Hexagonal LiAgCo2O4 from first principles

The starting structure is that of AgCoO2 (P63/mmc), with the Ag on one of its sites replaced by Li.

VASP relaxed the atoms and the lattice in PBE+U, with PBE PAW potentials (Li_sv, O, Co, Ag), a 520 eV cutoff, Gaussian smearing of 0.05 eV, U = 3.32 eV on Co d and 9×9×1 k-points along the computed cell's own vectors. r2SCAN was run once at that geometry, with no U, from the same starting spins. The spins are collinear and spin–orbit coupling is left out, so no moment has an orbital part. An atom's moment is the part within a sphere round it, so the atoms' moments needn't add up to the cell's.

Computing times, on virtual CPUs of a shared server
Method | k-points | Work | Runs | Total CPU time
PBE+U (VASP) | 9×9×1 | 1 cell of 16 atoms, relaxed | 15 | 71 min
r2SCAN (VASP) | 9×9×1 | 1 cell of 16 atoms, fixed geometry | 1 | 12 min
A total includes any relaxation, mostly from another method's geometry, and further runs for band edges, spin states, other properties or references, whose cells and meshes can differ.

A machine-learned potential finds that the relaxed structure, once disturbed, distorts and gains about 91 meV per atom or more. The PBE+U formation energy is against the pure elements, each relaxed by the same method but with no U on Co. It includes the fitted corrections of Wang et al. (2021) that the Materials Project uses: −0.687 eV for each O and −1.638 eV for each Co. In a test on known compounds, such values lay typically 0.05 eV per atom from measured enthalpies, and over 0.18 in one case of ten. It doesn't show whether the crystal is stable against other compounds.

The crystal is hexagonal, P63/mmc (No. 194), with a = 2.895 Å, c = 23.314 Å. These and the sites are of the conventional cell, and the computed one has 16 atoms.

Element | Site | Position | Spin moment in PBE+U (μB) | Spin moment in r2SCAN (μB)
Li | 2d | 2/3, 1/3, 1/4 | 0.00 | 0.00
O | 4e | 0, 0, 0.0910 | 0.00 | 0.00
O | 4f | 2/3, 1/3, 0.1743 | 0.00 | 0.00
Co | 4f | 1/3, 2/3, 0.1321 | 0.00 | 0.00
Ag | 2a | 0, 0, 0 | 0.00 | 0.00

Property | Method and value
Net spin moment of the 16-atom cell | PBE+U gives 0.00 μB, r2SCAN gives 0.00 μB
Formation energy | PBE+U gives −1.296 eV/atom
Volume | PBE+U gives 10.58 Å³ per atom

In PBE+U the state given has no atom with a moment of 0.1 μB or more, and a gap at the computed k-points. Its spins started with sizes of 0.6 μB on Co. The crystal was first relaxed from a start with parallel spins, and two other patterns of signs were then tried at that geometry. Both ended with much the same moments as the first. An order that wasn't tried may lie lower. The same was done from high starting moments on Co, which ended 120 meV per atom higher, with up to 3.1 μB on Co. The relaxation kept the symmetry of the atoms and their starting spins. Any distortions of under 0.02 Å were then averaged out.